Relaxed structures: Ge2SbInTe5

In Ge2SbInTe5, every Te atom was replaced by S or Se. Each began in the structure of Ge2SbInTe5, and the atoms and the lattice relaxed within its symmetry.

Ge2SbInS5 (P3m1), relaxed in r2SCAN+rVV10:
{"group": "P3m1", "cell": {"a": 3.796, "c": 31.928}, "sites": [["Ge", "1a", 0, 0, 0.1677], ["Ge", "1a", 0, 0, 0.6734], ["Ge", "1b", "1/3", "2/3", 0.9463], ["Ge", "1c", "2/3", "1/3", 0.564], ["In", "1b", "1/3", "2/3", 0.4471], ["In", "1c", "2/3", "1/3", 0.0502], ["S", "1a", 0, 0, 0.4879], ["S", "1a", 0, 0, 0.9975], ["S", "1b", "1/3", "2/3", 0.0905], ["S", "1b", "1/3", "2/3", 0.2903], ["S", "1b", "1/3", "2/3", 0.6023], ["S", "1b", "1/3", "2/3", 0.795], ["S", "1c", "2/3", "1/3", 0.2055], ["S", "1c", "2/3", "1/3", 0.3956], ["S", "1c", "2/3", "1/3", 0.7107], ["S", "1c", "2/3", "1/3", 0.9007], ["Sb", "1a", 0, 0, 0.3351], ["Sb", "1a", 0, 0, 0.8401]]}

Ge2SbInS5 (P3m1), relaxed in rVV10:
{"group": "P3m1", "cell": {"a": 3.886, "c": 31.684}, "sites": [["Ge", "1a", 0, 0, 0.1689], ["Ge", "1a", 0, 0, 0.6735], ["Ge", "1b", "1/3", "2/3", 0.9462], ["Ge", "1c", "2/3", "1/3", 0.5625], ["In", "1b", "1/3", "2/3", 0.4474], ["In", "1c", "2/3", "1/3", 0.053], ["S", "1a", 0, 0, 0.0001], ["S", "1a", 0, 0, 0.4897], ["S", "1b", "1/3", "2/3", 0.0949], ["S", "1b", "1/3", "2/3", 0.2874], ["S", "1b", "1/3", "2/3", 0.6015], ["S", "1b", "1/3", "2/3", 0.7913], ["S", "1c", "2/3", "1/3", 0.2072], ["S", "1c", "2/3", "1/3", 0.3954], ["S", "1c", "2/3", "1/3", 0.7118], ["S", "1c", "2/3", "1/3", 0.8998], ["Sb", "1a", 0, 0, 0.3328], ["Sb", "1a", 0, 0, 0.8369]]}

Ge2SbInSe5 (P3m1), relaxed in r2SCAN+rVV10:
{"group": "P3m1", "cell": {"a": 3.962, "c": 32.628}, "sites": [["Ge", "1a", 0, 0, 0.1662], ["Ge", "1a", 0, 0, 0.6701], ["Ge", "1b", "1/3", "2/3", 0.9463], ["Ge", "1c", "2/3", "1/3", 0.5624], ["In", "1b", "1/3", "2/3", 0.4489], ["In", "1c", "2/3", "1/3", 0.0519], ["Sb", "1a", 0, 0, 0.3353], ["Sb", "1a", 0, 0, 0.8389], ["Se", "1a", 0, 0, 0.4923], ["Se", "1a", 0, 0, 0.9986], ["Se", "1b", "1/3", "2/3", 0.0949], ["Se", "1b", "1/3", "2/3", 0.2882], ["Se", "1b", "1/3", "2/3", 0.6023], ["Se", "1b", "1/3", "2/3", 0.7916], ["Se", "1c", "2/3", "1/3", 0.2057], ["Se", "1c", "2/3", "1/3", 0.3966], ["Se", "1c", "2/3", "1/3", 0.7094], ["Se", "1c", "2/3", "1/3", 0.9002]]}

Ge2SbInSe5 (P3m1), relaxed in rVV10:
{"group": "P3m1", "cell": {"a": 4.062, "c": 32.68}, "sites": [["Ge", "1a", 0, 0, 0.1678], ["Ge", "1a", 0, 0, 0.671], ["Ge", "1b", "1/3", "2/3", 0.9459], ["Ge", "1c", "2/3", "1/3", 0.5617], ["In", "1b", "1/3", "2/3", 0.4484], ["In", "1c", "2/3", "1/3", 0.0537], ["Sb", "1a", 0, 0, 0.333], ["Sb", "1a", 0, 0, 0.8363], ["Se", "1a", 0, 0, 0.0003], ["Se", "1a", 0, 0, 0.4932], ["Se", "1b", "1/3", "2/3", 0.0981], ["Se", "1b", "1/3", "2/3", 0.2854], ["Se", "1b", "1/3", "2/3", 0.6023], ["Se", "1b", "1/3", "2/3", 0.7887], ["Se", "1c", "2/3", "1/3", 0.2079], ["Se", "1c", "2/3", "1/3", 0.3957], ["Se", "1c", "2/3", "1/3", 0.7111], ["Se", "1c", "2/3", "1/3", 0.8993]]}
